Relaxed structures: HfTa4C5

In HfTa4C5, one C atom in 15 (next to 2 Hf and 4 Ta) was replaced by B, F or S. All runs used one cell of 30 atoms, in which the atoms and the lattice relaxed.

HfTa4C5 (I4/m), relaxed in PBEsol:
{"group": "I4/m", "cell": {"a": 7.066, "c": 4.468}, "sites": [["C", "2b", 0, 0, 0.5], ["C", "8h", 0.0999, 0.6968, 0], ["Hf", "2a", 0, 0, 0], ["Ta", "8h", 0.1003, 0.7003, 0.5]]}

HfTa4C5 (I4/m), relaxed in r2SCAN+D3(BJ)+SOC:
{"group": "I4/m", "cell": {"a": 7.079, "c": 4.475}, "sites": [["C", "2b", 0, 0, 0.5], ["C", "8h", 0.0998, 0.6968, 0], ["Hf", "2a", 0, 0, 0], ["Ta", "8h", 0.1001, 0.7003, 0.5]]}

B substituting for C (next to 2 Hf and 4 Ta) in HfTa4C5 (I4/m), 1 in 15, relaxed in r2SCAN:
{"group": "I4/m", "cell": {"a": 7.116, "c": 13.505}, "sites": [["B", "2a", 0, 0, 0], ["C", "4e", 0, 0, 0.3338], ["C", "8h", 0.1003, 0.3025, 0.5], ["C", "16i", 0.1003, 0.304, 0.1671], ["Hf", "2b", 0, 0, 0.5], ["Hf", "4e", 0, 0, 0.1686], ["Ta", "8h", 0.0993, 0.3003, 0], ["Ta", "16i", 0.1009, 0.3007, 0.3335]]}

B substituting for C (next to 2 Hf and 4 Ta) in HfTa4C5 (I4/m), 1 in 15, relaxed in PBEsol:
{"group": "I4/m", "cell": {"a": 7.077, "c": 13.436}, "sites": [["B", "2a", 0, 0, 0], ["C", "4e", 0, 0, 0.3337], ["C", "8h", 0.1007, 0.3026, 0.5], ["C", "16i", 0.1003, 0.3038, 0.167], ["Hf", "2b", 0, 0, 0.5], ["Hf", "4e", 0, 0, 0.1688], ["Ta", "8h", 0.1003, 0.3016, 0], ["Ta", "16i", 0.1009, 0.3005, 0.3334]]}

B substituting for C (next to 2 Hf and 4 Ta) in HfTa4C5 (I4/m), 1 in 15, relaxed in r2SCAN+D3(BJ)+SOC:
{"group": "I4/m", "cell": {"a": 7.09, "c": 13.457}, "sites": [["B", "2a", 0, 0, 0], ["C", "4e", 0, 0, 0.3337], ["C", "8h", 0.1002, 0.3024, 0.5], ["C", "16i", 0.1003, 0.3039, 0.1671], ["Hf", "2b", 0, 0, 0.5], ["Hf", "4e", 0, 0, 0.1686], ["Ta", "8h", 0.0994, 0.3003, 0], ["Ta", "16i", 0.1009, 0.3007, 0.3335]]}

F substituting for C (next to 2 Hf and 4 Ta) in HfTa4C5 (I4/m), 1 in 15, relaxed in r2SCAN:
{"group": "I4/m", "cell": {"a": 7.153, "c": 13.464}, "sites": [["C", "4e", 0, 0, 0.3317], ["C", "8h", 0.1067, 0.3039, 0.5], ["C", "16i", 0.0996, 0.3024, 0.1656], ["F", "2a", 0, 0, 0], ["Hf", "2b", 0, 0, 0.5], ["Hf", "4e", 0, 0, 0.1755], ["Ta", "8h", 0.1165, 0.3276, 0], ["Ta", "16i", 0.1069, 0.3034, 0.3333]]}

F substituting for C (next to 2 Hf and 4 Ta) in HfTa4C5 (I4/m), 1 in 15, relaxed in PBEsol:
{"group": "I4/m", "cell": {"a": 7.112, "c": 13.397}, "sites": [["C", "4e", 0, 0, 0.3319], ["C", "8h", 0.1062, 0.304, 0.5], ["C", "16i", 0.0998, 0.3026, 0.1658], ["F", "2a", 0, 0, 0], ["Hf", "2b", 0, 0, 0.5], ["Hf", "4e", 0, 0, 0.1749], ["Ta", "8h", 0.1152, 0.3259, 0], ["Ta", "16i", 0.1057, 0.3026, 0.3333]]}

F substituting for C (next to 2 Hf and 4 Ta) in HfTa4C5 (I4/m), 1 in 15, relaxed in r2SCAN+D3(BJ)+SOC:
{"group": "I4/m", "cell": {"a": 7.127, "c": 13.417}, "sites": [["C", "4e", 0, 0, 0.3318], ["C", "8h", 0.107, 0.3039, 0.5], ["C", "16i", 0.0995, 0.3023, 0.1656], ["F", "2a", 0, 0, 0], ["Hf", "2b", 0, 0, 0.5], ["Hf", "4e", 0, 0, 0.1753], ["Ta", "8h", 0.1162, 0.3273, 0], ["Ta", "16i", 0.1065, 0.3031, 0.3333]]}

S substituting for C (next to 2 Hf and 4 Ta) in HfTa4C5 (I4/m), 1 in 15, relaxed in r2SCAN:
{"group": "I4/m", "cell": {"a": 7.171, "c": 13.613}, "sites": [["C", "4e", 0, 0, 0.3356], ["C", "8h", 0.1076, 0.3024, 0.5], ["C", "16i", 0.0992, 0.3034, 0.1669], ["Hf", "2b", 0, 0, 0.5], ["Hf", "4e", 0, 0, 0.1779], ["S", "2a", 0, 0, 0], ["Ta", "8h", 0.1163, 0.3243, 0], ["Ta", "16i", 0.1015, 0.3004, 0.3332]]}

S substituting for C (next to 2 Hf and 4 Ta) in HfTa4C5 (I4/m), 1 in 15, relaxed in PBEsol:
{"group": "I4/m", "cell": {"a": 7.131, "c": 13.528}, "sites": [["C", "4e", 0, 0, 0.3358], ["C", "8h", 0.108, 0.3021, 0.5], ["C", "16i", 0.0995, 0.3034, 0.1668], ["Hf", "2b", 0, 0, 0.5], ["Hf", "4e", 0, 0, 0.1775], ["S", "2a", 0, 0, 0], ["Ta", "8h", 0.1138, 0.3235, 0], ["Ta", "16i", 0.1015, 0.3001, 0.3332]]}

S substituting for C (next to 2 Hf and 4 Ta) in HfTa4C5 (I4/m), 1 in 15, relaxed in r2SCAN+D3(BJ)+SOC:
{"group": "I4/m", "cell": {"a": 7.144, "c": 13.563}, "sites": [["C", "4e", 0, 0, 0.3357], ["C", "8h", 0.1078, 0.3024, 0.5], ["C", "16i", 0.0991, 0.3033, 0.1668], ["Hf", "2b", 0, 0, 0.5], ["Hf", "4e", 0, 0, 0.1778], ["S", "2a", 0, 0, 0], ["Ta", "8h", 0.116, 0.3242, 0], ["Ta", "16i", 0.1015, 0.3002, 0.3332]]}
